Relaxed structures: CuAs2Se

In CuAs2Se, one Cu atom in 9 was replaced by Li or Fe. All runs used one cell of 36 atoms, in which the atoms and the lattice relaxed.

CuAs2Se (P3m1), relaxed in rVV10:
{"group": "P3m1", "cell": {"a": 3.837, "c": 7.034}, "sites": [["As", "1a", 0, 0, 0.6564], ["As", "1b", "1/3", "2/3", 0.4695], ["Cu", "1a", 0, 0, 0.001], ["Se", "1c", "2/3", "1/3", 0.12]]}

CuAs2Se (P3m1), relaxed in r2SCAN+D3(BJ):
{"group": "P3m1", "cell": {"a": 3.728, "c": 6.89}, "sites": [["As", "1a", 0, 0, 0.6559], ["As", "1b", "1/3", "2/3", 0.4681], ["Cu", "1a", 0, 0, 0.9985], ["Se", "1c", "2/3", "1/3", 0.1244]]}

Li substituting for Cu in CuAs2Se (P3m1), 1 in 9, relaxed in rVV10:
{"group": "R3m", "cell": {"a": 11.508, "c": 21.115}, "sites": [["As", "3a", 0, 0, 0.1164], ["As", "3a", 0, 0, 0.4481], ["As", "3a", 0, 0, 0.7817], ["As", "9b", 0.2205, 0.1102, 0.1782], ["As", "9b", 0.222, 0.111, 0.844], ["As", "9b", 0.2221, 0.4443, 0.1768], ["As", "18c", 0.0006, 0.3339, 0.7816], ["Cu", "3a", 0, 0, 0.3333], ["Cu", "3a", 0, 0, 0.6669], ["Cu", "18c", 0.0006, 0.3319, 0], ["Li", "3a", 0, 0, 0.9958], ["Se", "9b", 0.104, 0.552, 0.6219], ["Se", "9b", 0.1109, 0.5555, 0.2939], ["Se", "9b", 0.111, 0.222, 0.2943]]}

Li substituting for Cu in CuAs2Se (P3m1), 1 in 9, relaxed in r2SCAN+D3(BJ):
{"group": "R3m", "cell": {"a": 11.187, "c": 20.622}, "sites": [["As", "3a", 0, 0, 0.1166], ["As", "3a", 0, 0, 0.4484], ["As", "3a", 0, 0, 0.7825], ["As", "9b", 0.2205, 0.1103, 0.179], ["As", "9b", 0.2222, 0.4443, 0.1775], ["As", "9b", 0.2222, 0.4444, 0.5116], ["As", "18c", 0.0007, 0.3339, 0.782], ["Cu", "3a", 0, 0, 0.3342], ["Cu", "3a", 0, 0, 0.668], ["Cu", "18c", 0.0007, 0.3322, 0.0008], ["Li", "3a", 0, 0, 0.9957], ["Se", "9b", 0.1023, 0.5511, 0.6194], ["Se", "9b", 0.1109, 0.2218, 0.2922], ["Se", "9b", 0.111, 0.5555, 0.2925]]}

Fe substituting for Cu in CuAs2Se (P3m1), 1 in 9, spin-polarized, relaxed in rVV10:
{"group": "R3m", "cell": {"a": 11.515, "c": 21.209}, "sites": [["As", "3a", 0, 0, 0.1181], ["As", "3a", 0, 0, 0.4478], ["As", "3a", 0, 0, 0.7785], ["As", "9b", 0.2207, 0.4415, 0.8439], ["As", "9b", 0.2217, 0.1109, 0.5097], ["As", "9b", 0.2222, 0.4444, 0.5082], ["As", "18c", 0.0001, 0.3332, 0.4473], ["Cu", "3a", 0, 0, 0.3338], ["Cu", "3a", 0, 0, 0.6636], ["Cu", "18c", 0.0032, 0.3352, 0.3329], ["Fe", "3a", 0, 0, 0.0027], ["Se", "9b", 0.1081, 0.2162, 0.9651], ["Se", "9b", 0.111, 0.2219, 0.2928], ["Se", "9b", 0.111, 0.2221, 0.6249]]}

Fe substituting for Cu in CuAs2Se (P3m1), 1 in 9, spin-polarized, relaxed in r2SCAN+D3(BJ):
{"group": "R3m", "cell": {"a": 11.207, "c": 20.794}, "sites": [["As", "3a", 0, 0, 0.1202], ["As", "3a", 0, 0, 0.4477], ["As", "3a", 0, 0, 0.7785], ["As", "9b", 0.2206, 0.4413, 0.845], ["As", "9b", 0.2218, 0.1109, 0.51], ["As", "9b", 0.2221, 0.4442, 0.5082], ["As", "18c", 0.0001, 0.3335, 0.7807], ["Cu", "3a", 0, 0, 0.3342], ["Cu", "3a", 0, 0, 0.6646], ["Cu", "18c", 0.0026, 0.3357, 0.334], ["Fe", "3a", 0, 0, 0.0023], ["Se", "9b", 0.1102, 0.2203, 0.9615], ["Se", "9b", 0.1107, 0.5554, 0.9592], ["Se", "9b", 0.1108, 0.2216, 0.6239]]}
